V2MoPb (Ama2)

This crystal was built from V2MoSi (Ama2) by replacing Si by Pb.

VASP relaxed the cell in r2SCAN, with PBE PAW potentials (V_sv, Mo_sv, Pb_d), a 500 eV cutoff, Gaussian smearing of 0.1 eV. A copy was also relaxed with PBEsol (VASP) and the machine-learned potential SevenNet-0.

Computing times, on virtual CPUs of a shared Intel Xeon server
Method | k-points | One run
r2SCAN (VASP) | 8×8×8 | 3.8 min on 6 CPUs
PBEsol (VASP) | 8×8×8 | 2.4 min on 4 CPUs
TASK (VASP) | 8×8×8 | 13 min on 6 CPUs
SCAN (VASP) | 8×8×8 | 4.5 min on 4 CPUs
HSE06 (VASP) | 6×6×6 | 27 min on 16 CPUs
SevenNet-0 | n/a | under 1 s on 1 CPU
One run is the wall time to compute the 8-atom cell from scratch, at fixed geometry with those k-points, plus any analysis of its bands, orbitals and charges, which differs between methods. HSE06 (VASP) takes its exact exchange from every second k-point along each axis.

Optical values are for the mean permittivity over polarisations, from direct transitions, broadened by 0.1 eV or more, and lack excitons, local fields and phonons. They have a k-mesh of their own (12×12×12), which can leave them a few per cent off. Free electrons have Gaussian fillings of 0.2 eV here, and an assumed damping of 0.1 eV. In tests on known metals, the reflectance of orange or red light was typically 5 points off, but up to 30 in coloured ones such as copper and gold. In tests on known crystals, the index and extinction at 193 nm were typically 0.1 off, and at times 0.6.

The crystal is orthorhombic (Ama2). Its primitive cell in JSON:
{"lattice_angstrom": [[5.0329, 0.0, 0.0], [0.0, 3.536, 3.617], [0.0, -3.536, 3.617]], "species": ["Pb", "Pb", "V", "V", "V", "V", "Mo", "Mo"], "fractional": [[0.25, 0.9792, 0.5186], [0.75, 0.5186, 0.9792], [0.0, 0.0137, 0.0137], [0.5, 0.0137, 0.0137], [0.25, 0.475, 0.7503], [0.75, 0.7503, 0.475], [0.25, 0.4906, 0.2473], [0.75, 0.2473, 0.4906]]}

At 0 K, SevenNet-0 finds no imaginary vibration in a supercell of 64 atoms. In r2SCAN it is unstable against its elements.

Property | Method and value
Formation energy (eV/atom) | r2SCAN gives 0.191, PBEsol gives 0.199, SevenNet-0 gives 0.302
Volume per atom (Å³) | r2SCAN gives 16.09, PBEsol gives 15.74, SevenNet-0 gives 16.29
Reflectance at 589 nm (%) | r2SCAN gives 61.4, PBEsol gives 61.5
Refractive index at 589 nm | r2SCAN gives 3.82, PBEsol gives 3.81
Extinction coefficient at 193 nm | r2SCAN gives 2.27, PBEsol gives 2.47
Bulk modulus (GPa) | SevenNet-0 gives 157

It has no band gap in r2SCAN, and the states at the Fermi level are mainly V d. It has none in HSE06 either.